Relaxed structures: HfTi2N3

The amount of P in HfTi2N3 was varied, by putting it in place of one N atom (site 2 of 2) in cells of 30 and 12 atoms. In each cell the atoms and the lattice relaxed.

P substituting for N (site 2 of 2) in HfTi2N3 (Immm), 6.67% P, relaxed in PBE (VASP):
{"group": "C2/m", "cell": {"a": 10.334, "b": 9.385, "c": 7.646, "beta": 119.12}, "sites": [["Hf", "2d", 0, 0.5, 0.5], ["Hf", "4i", 0.1026, 0, 0.902], ["Hf", "4i", 0.2157, 0.5, 0.3263], ["N", "4g", 0, 0.1676, 0], ["N", "4i", 0.0929, 0, 0.3893], ["N", "4i", 0.2015, 0.5, 0.7963], ["N", "8j", 0.1013, 0.3289, 0.4051], ["N", "8j", 0.1995, 0.1675, 0.795], ["P", "2b", 0, 0.5, 0], ["Ti", "4h", 0, 0.1739, 0.5], ["Ti", "8j", 0.1049, 0.3199, 0.8935], ["Ti", "8j", 0.1985, 0.1735, 0.2955]]}

P substituting for N (site 2 of 2) in HfTi2N3 (Immm), 16.7% P, relaxed in PBE (VASP):
{"group": "C2/m", "cell": {"a": 5.585, "b": 9.597, "c": 5.517, "beta": 111.17}, "sites": [["Hf", "4i", 0.232, 0.5, 0.2732], ["N", "2d", 0, 0.5, 0.5], ["N", "4g", 0, 0.3317, 0], ["N", "4h", 0, 0.1673, 0.5], ["P", "2a", 0, 0, 0], ["Ti", "8j", 0.2293, 0.3143, 0.755]]}
